Crystal record: HfWNbC3 (I4mm)

This crystal was derived from HfTaNbC3 (I4mm; itself made from TaC by substitution) by replacing Ta by W.

The geometry is from r2SCAN (500 eV cutoff) under symmetry constraints. Values from the hybrid HSE06 follow a separate relaxation.

Computing times, on virtual CPUs of a shared Intel Xeon server
Method | k-points | One run
r2SCAN | 12×12×12 | 3.8 min on 1 CPU
r2SCAN+D3(BJ)+SOC | 12×12×12 | 3.2 min on 2 CPUs
HSE06 | 10×10×10 | 63 s on 8 CPUs
PBEsol+DMFT (w2dynamics) | 14×14×14 | not given
One run is the wall time to compute the 6-atom cell from scratch, at fixed geometry with those k-points, plus any analysis of its bands, orbitals and charges, which differs between methods. DMFT's k-points and times are for primitive cells, which can have fewer atoms, and one run covers its bands and all the iterations of its loop.

A machine-learned potential finds that this structure, once disturbed, distorts and gains at least 9 meV per atom. The formation energy's elemental references include diamond-cubic C. The plasma energy is the unscreened one, from the bands' slopes on the Fermi surface, which was sampled on a fine grid of its own, and not on the k-mesh. It is not the plasmon's energy, which is shifted by transitions between bands. Among metals that have been measured, Drude fits to optical data mostly come within 10% of such values for simple and noble metals. They are up to about 40% lower for transition metals and their compounds, and lower still for strongly correlated ones. The mean over directions is a root mean square. Spin-orbit coupling can matter with Hf and W: in tests on metals with 5d elements, it lowered the plasma energy by 5% typically and 17% at most. The product ρλ of resistivity and mean free path follows from the Fermi surface alone, which was sampled on a fine grid of its own, and not on the k-mesh. It assumes one mean free path λ for all electrons, and gives neither ρ nor λ by itself. The smaller it is, the less resistivity a thin film's or wire's surfaces add. As a guide to real films it is rough: among metals that have been measured, fits to resistivity against thickness match it for some, and are larger for most, at times tenfold. The mean over directions is a harmonic one, and can be far from the value in any one direction: here the values in the basal plane and along c differ by a factor of up to 1.6. Spin-orbit coupling can matter with Hf and W: in tests on W and Pt, it raised ρλ by 10 to 25%. HSE06 tends to make a metal's bands too wide and its moments too large, so a GGA is often nearer to measurement.

The crystal is tetragonal, I4mm (No. 107), with a = 3.172 Å, c = 13.455 Å. Its sites are C 2a (0, 0, 0.1651), 2a (0, 0, 0.8360), 2a (0, 0, 0.4988); Nb 2a (0, 0, 0.3353); Hf 2a (0, 0, 0.6661); W 2a (0, 0, 0.9987).

At 0 K, PBEsol in a DFT program finds no imaginary vibration at the zone centre.

Method | Formation energy (eV/atom) | Volume per atom (Å³) | Drude plasma energy (mean over directions), in eV | Resistivity times mean free path, ρλ (mean over directions), in 10⁻¹⁶ Ω m²
r2SCAN | −0.533 | 11.28 | 6.09 | 9.06
HSE06 | −0.479 | 11.15 | n/a | n/a

It has no band gap in r2SCAN, and the states at the Fermi level are mainly W d and Nb d. It has none in HSE06 either. Dynamical mean-field theory (PBEsol+DMFT in w2dynamics; U = 3 eV and J = 0.48 eV on Nb d) describes the paramagnet at 600 K. Such results depend on U and J. The paramagnet is a Fermi liquid. It has a mass enhancement of 1.0 and no large unscreened d moment.